Computed properties of FrRbK2Br3Cl (Pm)

This crystal was modelled from CsRbK2Cl4 (P2/m) by replacing Cs by Fr, then replacing 75% of the Cl by Br in an ordered pattern.

The geometry is from r2SCAN (VASP, 450 eV cutoff) under symmetry constraints. Values from the hybrid HSE06 (VASP) and PBEsol (VASP) follow a separate relaxation.

Computing times, on virtual CPUs of a shared Intel Xeon server
Method | k-points | One run
r2SCAN (VASP) | 4×6×4 | 3.2 min on 4 CPUs
PBEsol (VASP) | 4×6×4 | 4.4 min on 1 CPU
LAK (VASP) | 4×6×4 | 7.2 min on 2 CPUs
MS1 (VASP) | 4×6×4 | 3.4 min on 4 CPUs
HSE06 (VASP) | 2×4×2 | 3.4 min on 16 CPUs
One run is the wall time to compute the 8-atom cell from scratch, at fixed geometry with those k-points, plus any analysis of its bands, orbitals and charges, which differs between methods. Semilocal runs correct the energies, forces and stresses of HSE06 (VASP) for a coarse k-mesh, and a single run's time leaves them out.

The formation energy's elemental references include the Br2 molecule. The HSE06 k-mesh is coarse, which can put its gap about 0.05 eV off.

The crystal is monoclinic (Pm). Its primitive cell in JSON:
{"lattice_angstrom": [[8.3601, 0.0, -0.0141], [0.0, 4.7904, 0.0], [-2.7974, 0.0, 7.9579]], "species": ["Br", "Br", "Br", "Cl", "K", "K", "Rb", "Fr"], "fractional": [[0.2525, 0.0, 0.7292], [0.7463, 0.0, 0.2693], [0.7313, 0.5, 0.7236], [0.2692, 0.5, 0.2773], [0.0038, 0.5, 0.4968], [0.4915, 0.0, 0.4918], [0.4967, 0.5, 0.0034], [0.0087, 0.0, 0.0086]]}

Fr has 4 Br at 3.59 to 3.63 and 2 Cl at 3.51 Å; Rb has 5 Br at 3.46 to 3.54 and 1 Cl at 3.45 Å.

Property | Method and value
Band gap (eV) | r2SCAN gives 4.79, HSE06 gives 5.34, PBEsol gives 4.17
Formation energy (eV/atom) | r2SCAN gives −2.086, HSE06 gives −1.933, PBEsol gives −1.858
Volume per atom (Å³) | r2SCAN gives 39.81, HSE06 gives 40.72, PBEsol gives 38.55
Mean static permittivity | PBEsol gives 5.9
Bulk modulus (GPa) | r2SCAN gives 15, PBEsol gives 15
Harmonic-mean electron mass (m_e) | r2SCAN gives 0.388, PBEsol gives 0.366

In r2SCAN the gap is direct; the valence edge is mainly Br p.

At 0 K, PBEsol finds no imaginary vibration at the zone centre.